Trigonal FeTaCSe2 from first principles

This crystal was modelled from VTaCSe2 (P3m1) by replacing V by Fe.

Our DFT code relaxed the cell in r2SCAN+D3(BJ), with our DFT code's soft PAW datasets, plane waves to 500 eV, Gaussian smearing of 0.1 eV. A copy was also relaxed with the hybrid HSE06+D3(BJ) (our DFT code) and rVV10 (our DFT code).

Computing times, on virtual CPUs of a shared AMD EPYC server
Method | k-points | One run
r2SCAN+D3(BJ) (our DFT code) | 13×13×4 | 48 s on 1 CPU
r2SCAN+D3(BJ) (VASP) | 13×13×4 | not given
rVV10 (our DFT code) | 13×13×4 | 33 s on 1 CPU
r2SCAN+rVV10 (our DFT code) | 13×13×4 | 25 s on 1 CPU
HSE06+D3(BJ) (our DFT code) | 11×11×3 | 65 s on 2 CPUs
sX-LDA (VASP) | 10×10×4 | not given
RPA@r2SCAN (VASP) | n/a | not given
PBEsol+DMFT (w2dynamics) | 18×18×6 | not given
One run is the wall time to compute the 5-atom cell from scratch, at fixed geometry with those k-points, plus any analysis of its bands, orbitals and charges, which differs between methods. sX-LDA (VASP) takes its exact exchange from every second k-point along each axis. The RPA's time for a cell covers about twenty starts of its program, on the primitive cell and several k-meshes, which count as one run. DMFT's k-points and times are for primitive cells, which can have fewer atoms, and one run covers its bands and all the iterations of its loop.

The properties listed below are for a state with no moment on Fe. The formation energy's elemental references include diamond-cubic C. HSE06+D3(BJ) (our DFT code): In tests on layered crystals, this functional made a layer's own lattice about 1% too small, and put the layers about 3% too close. HSE06+D3(BJ) tends to make a metal's bands too wide and its moments too large, so a GGA is often nearer to measurement. The density of states is a broadened average over interpolated bands, and can be 20% or more from the value at the Fermi level itself.

data_FeTaCSe2
_symmetry_space_group_name_H-M 'P3m1'
_symmetry_Int_Tables_number 156
_cell_length_a 3.254
_cell_length_b 3.254
_cell_length_c 8.478
_cell_angle_alpha 90
_cell_angle_beta 90
_cell_angle_gamma 120
loop_
_atom_site_label
_atom_site_fract_x
_atom_site_fract_y
_atom_site_fract_z
C1 0.6667 0.3333 0.1367
Fe1 0.3333 0.6667 0.2269
Se1 0 0 0.4104
Se2 0.3333 0.6667 0.7906
Ta1 0 0 0.0029

At 0 K, r2SCAN+D3(BJ) finds no imaginary vibration at the zone centre. The RPA's numerical error is about 5 meV per atom in a crystal with a clear gap and 15 in one without, or at times three times that, so it doesn't resolve smaller differences. Its formation energies count from magnetic elements whose own energies can be 0.1 to 0.2 eV per atom off. In RPA@r2SCAN (VASP), at the r2SCAN+D3(BJ) geometry, this crystal's formation energy from the elements is −0.442 eV/atom.

Formation energy (eV/atom): r2SCAN+D3(BJ) gives −0.407, HSE06+D3(BJ) gives −0.290, rVV10 gives −0.365
Volume per atom (Å³): r2SCAN+D3(BJ) gives 15.55, HSE06+D3(BJ) gives 14.63, rVV10 gives 16.20
Bulk modulus (GPa): HSE06+D3(BJ) gives 87, rVV10 gives 63
Density of states at E_F (states/eV per atom): r2SCAN+D3(BJ) gives 0.38, HSE06+D3(BJ) gives 0.24, rVV10 gives 0.44

It has no band gap in r2SCAN+D3(BJ), and the states at the Fermi level are mainly Fe d and Se p. It has none in HSE06+D3(BJ) or sX-LDA either. BEEF-vdW in the program VASP disagrees on the bulk modulus, giving 34 GPa. Dynamical mean-field theory (PBEsol+DMFT in w2dynamics; U = 6.6 eV and J = 0.82 eV on Fe d; a static U of 3 eV on Se p) describes the paramagnet at 600 K. Such results depend on U and J, and some true Mott insulators stay metals. The paramagnet is a Fermi liquid. It has a mass enhancement of 1.2 and no large unscreened d moment.